Relaxed structures: NaSrTiBiO6

In NaSrTiBiO6, every Sr atom was replaced by Ca, Ba or Pb. Each began in the structure of NaSrTiBiO6, and the atoms and the lattice relaxed within its symmetry.

NaSrTiBiO6 (F-43m), unstable to distortion according to a learned potential, relaxed in HSE06 (VASP):
{"group": "F-43m", "cell": {"a": 7.985}, "sites": [["Bi", "4c", 0.25, 0.25, 0.25], ["Na", "4a", 0, 0, 0], ["O", "24g", 0.0071, 0.25, 0.75], ["Sr", "4b", 0, 0, 0.5], ["Ti", "4d", 0.25, 0.25, 0.75]]}

NaSrTiBiO6 (F-43m), unstable to distortion according to a learned potential, relaxed in WC (Quantum ESPRESSO):
{"group": "F-43m", "cell": {"a": 8.023}, "sites": [["Bi", "4c", 0.25, 0.25, 0.25], ["Na", "4a", 0, 0, 0], ["O", "24g", 0.0083, 0.25, 0.75], ["Sr", "4b", 0, 0, 0.5], ["Ti", "4d", 0.25, 0.25, 0.75]]}

NaSrTiBiO6 (F-43m), unstable to distortion according to a learned potential, relaxed in rMS-RPBEl (VASP):
{"group": "F-43m", "cell": {"a": 8.12}, "sites": [["Bi", "4c", 0.25, 0.25, 0.25], ["Na", "4a", 0, 0, 0], ["O", "24g", 0.0079, 0.25, 0.75], ["Sr", "4b", 0, 0, 0.5], ["Ti", "4d", 0.25, 0.25, 0.75]]}

NaCaTiBiO6 (F-43m), unstable to distortion according to a learned potential, relaxed in HSE06 (VASP):
{"group": "F-43m", "cell": {"a": 7.938}, "sites": [["Bi", "4c", 0.25, 0.25, 0.25], ["Ca", "4b", 0, 0, 0.5], ["Na", "4a", 0, 0, 0], ["O", "24g", 0.0071, 0.25, 0.75], ["Ti", "4d", 0.25, 0.25, 0.75]]}

NaCaTiBiO6 (F-43m), unstable to distortion according to a learned potential, relaxed in PBEsol (VASP):
{"group": "F-43m", "cell": {"a": 7.969}, "sites": [["Bi", "4c", 0.25, 0.25, 0.25], ["Ca", "4b", 0, 0, 0.5], ["Na", "4a", 0, 0, 0], ["O", "24g", 0.0081, 0.25, 0.75], ["Ti", "4d", 0.25, 0.25, 0.75]]}

NaCaTiBiO6 (F-43m), unstable to distortion according to a learned potential, relaxed in r2SCAN (VASP):
{"group": "F-43m", "cell": {"a": 7.974}, "sites": [["Bi", "4c", 0.25, 0.25, 0.25], ["Ca", "4b", 0, 0, 0.5], ["Na", "4a", 0, 0, 0], ["O", "24g", 0.0074, 0.25, 0.75], ["Ti", "4d", 0.25, 0.25, 0.75]]}

NaCaTiBiO6 (F-43m), unstable to distortion according to a learned potential, relaxed in rMS-RPBEl (VASP):
{"group": "F-43m", "cell": {"a": 8.069}, "sites": [["Bi", "4c", 0.25, 0.25, 0.25], ["Ca", "4b", 0, 0, 0.5], ["Na", "4a", 0, 0, 0], ["O", "24g", 0.0078, 0.25, 0.75], ["Ti", "4d", 0.25, 0.25, 0.75]]}

NaBaTiBiO6 (F-43m), unstable to distortion according to a learned potential, relaxed in HSE06 (VASP):
{"group": "F-43m", "cell": {"a": 8.06}, "sites": [["Ba", "4b", 0, 0, 0.5], ["Bi", "4c", 0.25, 0.25, 0.25], ["Na", "4a", 0, 0, 0], ["O", "24g", 0.0073, 0.25, 0.75], ["Ti", "4d", 0.25, 0.25, 0.75]]}

NaBaTiBiO6 (F-43m), unstable to distortion according to a learned potential, relaxed in rMS-RPBEl (VASP):
{"group": "F-43m", "cell": {"a": 8.191}, "sites": [["Ba", "4b", 0, 0, 0.5], ["Bi", "4c", 0.25, 0.25, 0.25], ["Na", "4a", 0, 0, 0], ["O", "24g", 0.0082, 0.25, 0.75], ["Ti", "4d", 0.25, 0.25, 0.75]]}

NaPbTiBiO6 (F-43m), unstable to distortion according to a learned potential, relaxed in PBEsol (VASP):
{"group": "F-43m", "cell": {"a": 8.032}, "sites": [["Bi", "4c", 0.25, 0.25, 0.25], ["Na", "4a", 0, 0, 0], ["O", "24g", 0.0083, 0.25, 0.75], ["Pb", "4b", 0, 0, 0.5], ["Ti", "4d", 0.25, 0.25, 0.75]]}

NaPbTiBiO6 (F-43m), unstable to distortion according to a learned potential, relaxed in r2SCAN (VASP):
{"group": "F-43m", "cell": {"a": 8.043}, "sites": [["Bi", "4c", 0.25, 0.25, 0.25], ["Na", "4a", 0, 0, 0], ["O", "24g", 0.0076, 0.25, 0.75], ["Pb", "4b", 0, 0, 0.5], ["Ti", "4d", 0.25, 0.25, 0.75]]}

NaPbTiBiO6 (F-43m), unstable to distortion according to a learned potential, relaxed in WC (Quantum ESPRESSO):
{"group": "F-43m", "cell": {"a": 8.04}, "sites": [["Bi", "4c", 0.25, 0.25, 0.25], ["Na", "4a", 0, 0, 0], ["O", "24g", 0.0084, 0.25, 0.75], ["Pb", "4b", 0, 0, 0.5], ["Ti", "4d", 0.25, 0.25, 0.75]]}

NaPbTiBiO6 (F-43m), unstable to distortion according to a learned potential, relaxed in rMS-RPBEl (VASP):
{"group": "F-43m", "cell": {"a": 8.127}, "sites": [["Bi", "4c", 0.25, 0.25, 0.25], ["Na", "4a", 0, 0, 0], ["O", "24g", 0.008, 0.25, 0.75], ["Pb", "4b", 0, 0, 0.5], ["Ti", "4d", 0.25, 0.25, 0.75]]}

NaBaTiBiO6 (F-43m), held on the lattice of NaSrTiBiO6, relaxed in HSE06 (VASP):
{"group": "F-43m", "cell": {"a": 7.985}, "sites": [["Ba", "4b", 0, 0, 0.5], ["Bi", "4c", 0.25, 0.25, 0.25], ["Na", "4a", 0, 0, 0], ["O", "24g", 0.0074, 0.25, 0.75], ["Ti", "4d", 0.25, 0.25, 0.75]]}

NaBaTiBiO6 (F-43m), held on the lattice of NaSrTiBiO6, relaxed in PBEsol (VASP):
{"group": "F-43m", "cell": {"a": 8.015}, "sites": [["Ba", "4b", 0, 0, 0.5], ["Bi", "4c", 0.25, 0.25, 0.25], ["Na", "4a", 0, 0, 0], ["O", "24g", 0.0084, 0.25, 0.75], ["Ti", "4d", 0.25, 0.25, 0.75]]}

NaBaTiBiO6 (F-43m), held on the lattice of NaSrTiBiO6, relaxed in r2SCAN (VASP):
{"group": "F-43m", "cell": {"a": 8.024}, "sites": [["Ba", "4b", 0, 0, 0.5], ["Bi", "4c", 0.25, 0.25, 0.25], ["Na", "4a", 0, 0, 0], ["O", "24g", 0.0078, 0.25, 0.75], ["Ti", "4d", 0.25, 0.25, 0.75]]}

NaBaTiBiO6 (F-43m), held on the lattice of NaSrTiBiO6, relaxed in rMS-RPBEl (VASP):
{"group": "F-43m", "cell": {"a": 8.12}, "sites": [["Ba", "4b", 0, 0, 0.5], ["Bi", "4c", 0.25, 0.25, 0.25], ["Na", "4a", 0, 0, 0], ["O", "24g", 0.0082, 0.25, 0.75], ["Ti", "4d", 0.25, 0.25, 0.75]]}
